Relaxed structures: InAlAsSb

In InAlAsSb, one In atom in 8 was replaced by Cd or Hg. All runs used one cell of 32 atoms, in which the atoms and the lattice relaxed.

Cd substituting for In in InAlAsSb (Pmm2), 1 in 8, relaxed in PBE (VASP):
{"group": "Fmm2", "cell": {"a": 17.059, "b": 17.625, "c": 12.58}, "sites": [["Al", "16e", 0.1239, 0.1264, 0.7424], ["Al", "16e", 0.1253, 0.1241, 0.2407], ["As", "8c", 0, 0.1253, 0.1322], ["As", "8c", 0, 0.1258, 0.6352], ["As", "16e", 0.2491, 0.1248, 0.6334], ["Cd", "4a", 0, 0, 0.5192], ["In", "4a", 0, 0, 0.0104], ["In", "8b", 0.25, 0.25, 0.0112], ["In", "8c", 0, 0.2487, 0.5113], ["In", "8d", 0.2462, 0, 0.5088], ["Sb", "8d", 0.1195, 0, 0.3622], ["Sb", "8d", 0.1261, 0, 0.8632], ["Sb", "16e", 0.1253, 0.2488, 0.3642]]}

Hg substituting for In in InAlAsSb (Pmm2), 1 in 8, relaxed in PBE (VASP):
{"group": "Fmm2", "cell": {"a": 17.083, "b": 17.631, "c": 12.568}, "sites": [["Al", "16e", 0.1243, 0.1263, 0.7424], ["Al", "16e", 0.1251, 0.1242, 0.2405], ["As", "8c", 0, 0.1253, 0.132], ["As", "8c", 0, 0.1263, 0.6357], ["As", "16e", 0.2492, 0.1248, 0.6334], ["Hg", "4a", 0, 0, 0.5202], ["In", "4a", 0, 0, 0.01], ["In", "8b", 0.25, 0.25, 0.0108], ["In", "8c", 0, 0.2489, 0.5108], ["In", "8d", 0.246, 0, 0.5092], ["Sb", "8d", 0.1197, 0, 0.3624], ["Sb", "8d", 0.1263, 0, 0.8633], ["Sb", "16e", 0.1252, 0.2488, 0.3641]]}
